Relaxed structures: IrPtGeSi

Films of IrPtGeSi with (010) faces were cut to different thicknesses. Each has the bulk's composition, and bare surfaces. Indices refer to the conventional cell of the ordered crystal (Pmc21). The in-plane lattice was held at the bulk's, and all atoms relaxed.

The (010) surface of IrPtGeSi (Pmc21), 6.1 Å film, relaxed in PBEsol:
8
Lattice="5.4925 0 0 0 3.6171 0 0 0 18.5196" pbc="T T F"
Pt 5.201 1.809 6.884
Si 3.856 0 7.319
Ge 1.831 1.809 8.134
Ir 0.097 0 9.036
Ir 2.844 0 9.484
Ge 4.578 1.809 10.386
Si 1.109 0 11.201
Pt 2.455 1.809 11.636

The (010) surface of IrPtGeSi (Pmc21), 12.2 Å film, relaxed in PBEsol:
16
Lattice="5.4925 0 0 0 3.6171 0 0 0 24.6023" pbc="T T F"
Pt 5.148 1.809 6.863
Si 3.79 0 7.323
Ge 1.789 1.809 8.154
Ir 0.072 0 8.989
Ir 2.813 0 9.56
Ge 4.523 1.809 10.237
Si 1.05 0 11.222
Pt 2.784 1.809 11.985
Pt 0.038 1.809 12.617
Si 3.796 0 13.381
Ge 1.777 1.809 14.365
Ir 0.067 0 15.042
Ir 2.818 0 15.613
Ge 4.536 1.809 16.448
Si 1.044 0 17.279
Pt 2.401 1.809 17.739

The (010) surface of IrPtGeSi (Pmc21), 18.2 Å film, relaxed in PBEsol:
24
Lattice="5.4925 0 0 0 3.6171 0 0 0 30.6849" pbc="T T F"
Pt 5.132 1.809 6.861
Si 3.775 0 7.324
Ge 1.773 1.809 8.158
Ir 0.059 0 8.986
Ir 2.802 0 9.566
Ge 4.512 1.809 10.24
Si 1.036 0 11.221
Pt 2.779 1.809 11.999
Pt 0.039 1.809 12.598
Si 3.765 0 13.379
Ge 1.759 1.809 14.387
Ir 0.033 0 15.006
Ir 2.779 0 15.679
Ge 4.506 1.809 16.298
Si 1.019 0 17.306
Pt 2.785 1.809 18.087
Pt 0.033 1.809 18.686
Si 3.782 0 19.464
Ge 1.766 1.809 20.445
Ir 0.055 0 21.119
Ir 2.805 0 21.699
Ge 4.519 1.809 22.527
Si 1.028 0 23.361
Pt 2.385 1.809 23.824
